Relaxed structures: MgPbS2

In MgPbS2, every Mg atom was replaced by Be or Ca. Each began in the structure of MgPbS2, and the atoms and the lattice relaxed within its symmetry.

MgPbS2 (C2/m), relaxed in r2SCAN (VASP):
{"group": "C2/m", "cell": {"a": 17.407, "b": 3.881, "c": 8.038, "beta": 102.11}, "sites": [["Mg", "2c", 0, 0, 0.5], ["Mg", "4i", 0.1674, 0.5, 0.3435], ["Pb", "2a", 0, 0, 0], ["Pb", "4i", 0.1664, 0.5, 0.8258], ["S", "4i", 0.0117, 0.5, 0.2877], ["S", "4i", 0.1687, 0, 0.5662], ["S", "4i", 0.1691, 0, 0.1252]]}

MgPbS2 (C2/m), relaxed in MS1 (VASP):
{"group": "C2/m", "cell": {"a": 17.445, "b": 3.889, "c": 8.04, "beta": 102.19}, "sites": [["Mg", "2c", 0, 0, 0.5], ["Mg", "4i", 0.167, 0.5, 0.3426], ["Pb", "2a", 0, 0, 0], ["Pb", "4i", 0.1667, 0.5, 0.8253], ["S", "4i", 0.0114, 0.5, 0.2878], ["S", "4i", 0.1688, 0, 0.1246], ["S", "4i", 0.1689, 0, 0.5659]]}

BePbS2 (C2/m), unstable to distortion according to a learned potential, relaxed in r2SCAN (VASP) (doubtful: it relaxed to a cell whose proportions differ from the given one's by over 8%):
{"group": "C2/m", "cell": {"a": 17.47, "b": 3.718, "c": 9.025, "beta": 110.07}, "sites": [["Be", "2c", 0, 0, 0.5], ["Be", "4i", 0.1322, 0.5, 0.2645], ["Pb", "2a", 0, 0, 0], ["Pb", "4i", 0.1624, 0.5, 0.8083], ["S", "4i", 0.017, 0.5, 0.2618], ["S", "4i", 0.1219, 0, 0.5853], ["S", "4i", 0.1768, 0, 0.2186]]}

CaPbS2 (C2/m), relaxed in r2SCAN (VASP):
{"group": "C2/m", "cell": {"a": 18.014, "b": 4.118, "c": 8.325, "beta": 102.99}, "sites": [["Ca", "2c", 0, 0, 0.5], ["Ca", "4i", 0.168, 0.5, 0.3366], ["Pb", "2a", 0, 0, 0], ["Pb", "4i", 0.1664, 0.5, 0.8309], ["S", "4i", 0.0052, 0.5, 0.2646], ["S", "4i", 0.1667, 0, 0.5762], ["S", "4i", 0.1679, 0, 0.0994]]}

CaPbS2 (C2/m), relaxed in MS1 (VASP):
{"group": "C2/m", "cell": {"a": 18.084, "b": 4.141, "c": 8.347, "beta": 103.06}, "sites": [["Ca", "2c", 0, 0, 0.5], ["Ca", "4i", 0.1675, 0.5, 0.3365], ["Pb", "2a", 0, 0, 0], ["Pb", "4i", 0.1666, 0.5, 0.8312], ["S", "4i", 0.0046, 0.5, 0.2636], ["S", "4i", 0.1668, 0, 0.5769], ["S", "4i", 0.1676, 0, 0.0983]]}
